Relaxed structures: SO2

In SO2, every O atom was replaced by Se or Te. Each began in the structure of SO2, and the atoms and the lattice relaxed within its symmetry.

SO2 (Aea2), relaxed in vdW-DF3-opt2 (Quantum ESPRESSO):
{"group": "Aea2", "cell": {"a": 5.911, "b": 5.759, "c": 5.993}, "sites": [["O", "8b", 0.1427, 0.343, 0.3785], ["S", "4a", 0, 0, 0.0071]]}

SO2 (Aea2), relaxed in optB88-vdW (CP2K):
{"group": "Aea2", "cell": {"a": 5.942, "b": 5.793, "c": 5.991}, "sites": [["O", "8b", 0.1441, 0.3453, 0.3785], ["S", "4a", 0, 0, 0.0069]]}

STe2 (Fmmm), unstable to distortion according to a learned potential, relaxed in rVV10 (VASP) (doubtful: the k-mesh, or the interpolation on it, may be too coarse):
{"group": "Fmmm", "cell": {"a": 6.248, "b": 6.442, "c": 9.31}, "sites": [["S", "4b", 0, 0, 0.5], ["Te", "8d", 0.25, 0, 0.25]]}

STe2 (Fmmm), unstable to distortion according to a learned potential, relaxed in LDA (our DFT code) (doubtful: the k-mesh, or the interpolation on it, may be too coarse):
{"group": "Fmmm", "cell": {"a": 6.05, "b": 6.22, "c": 9.041}, "sites": [["S", "4b", 0, 0, 0.5], ["Te", "8d", 0.25, 0, 0.25]]}

STe2 (Fmmm), unstable to distortion according to a learned potential, relaxed in vdW-DF3-opt2 (Quantum ESPRESSO) (doubtful: the k-mesh, or the interpolation on it, may be too coarse):
{"group": "Fmmm", "cell": {"a": 6.155, "b": 6.33, "c": 9.202}, "sites": [["S", "4b", 0, 0, 0.5], ["Te", "8d", 0.25, 0, 0.25]]}

STe2 (Fmmm), unstable to distortion according to a learned potential, relaxed in HSE06+D3(BJ) (our DFT code) (doubtful: the k-mesh, or the interpolation on it, may be too coarse):
{"group": "Fmmm", "cell": {"a": 6.016, "b": 6.172, "c": 8.978}, "sites": [["S", "4b", 0, 0, 0.5], ["Te", "8d", 0.25, 0, 0.25]]}

STe2 (Fmmm), unstable to distortion according to a learned potential, relaxed in optB88-vdW (CP2K) (doubtful: the k-mesh, or the interpolation on it, may be too coarse):
{"group": "Fmmm", "cell": {"a": 6.25, "b": 6.423, "c": 9.291}, "sites": [["S", "4b", 0, 0, 0.5], ["Te", "8d", 0.25, 0, 0.25]]}
